Crystal record: MgCdHgS3 (C2221)

This crystal was built from MgCdHgS3 (Imm2; itself made from CdS by substitution) by rearranging the Mg and Cd atoms into a pattern of space group C2221.

How was it computed?
HSE06: hybrid DFT (VASP), gave the structure
r2SCAN: meta-GGA DFT (VASP), relaxed for itself
PET-OMat-S: machine-learned potential, relaxed for itself

Computing times, on virtual CPUs of a shared Intel Xeon server
Method | k-points | One run
HSE06 (VASP) | 3×3×3 | 4 min on 16 CPUs
r2SCAN (VASP) | 4×4×4 | 3.1 min on 2 CPUs
r2SCAN+rVV10 (VASP) | 4×4×4 | 6.4 min on 1 CPU
rMS-RPBEl (VASP) | 4×4×4 | 3 min on 2 CPUs
B3PW91 (VASP) | 3×3×3 | 2.8 min on 16 CPUs
PET-OMat-S | n/a | under 1 s on 1 CPU
One run is the wall time to compute the 12-atom cell from scratch, at fixed geometry with those k-points, plus any analysis of its bands, orbitals and charges, which differs between methods. Semilocal runs correct the energies, forces and stresses of HSE06 (VASP) for a coarse k-mesh, and a single run's time leaves them out.

Spin-orbit coupling is left out of the properties listed below, though the crystal holds Hg. The formation energy's elemental references include the S8 molecule. The HSE06 k-mesh is coarse, which can put its gap about 0.05 eV off.

Where are the atoms?
The crystal is orthorhombic (C2221). Its primitive cell in extended XYZ format, in Å:
12
Lattice="-4.1275 4.1275 0 -4.1218 -4.1218 0 2.0609 2.0609 8.7029" pbc="T T T"
Mg -2.064 2.064 2.827
Mg -2.061 -2.061 8.683
Cd -2.061 -2.061 2.823
Cd -2.064 2.064 8.687
S -4.068 2.047 4.238
S -4.182 -2.041 4.238
S -6.248 -0.057 1.404
S -2.001 0.063 1.404
S -2.083 4.184 7.272
S -2.044 -0.057 7.272
Hg 0 0 5.721
Hg -4.125 0.003 5.79

What does the calculation predict?
Property | HSE06 | r2SCAN | PET-OMat-S
Band gap (eV) | 2.11 | 1.53 | n/a
Formation energy (eV/atom) | −0.831 | −0.877 | −0.726
Volume per atom (Å³) | 24.68 | 24.65 | 25.33
Bulk modulus (GPa) | n/a | n/a | 52
Harmonic-mean electron mass (m_e) | n/a | 0.179 | n/a
Harmonic-mean hole mass (m_e) | n/a | 0.44 | n/a

In HSE06 the gap is direct in this ordered cell; the valence edge is mainly S p.

What is known of its stability?
At 0 K, PET-OMat-S finds no imaginary vibration in a supercell of 48 atoms.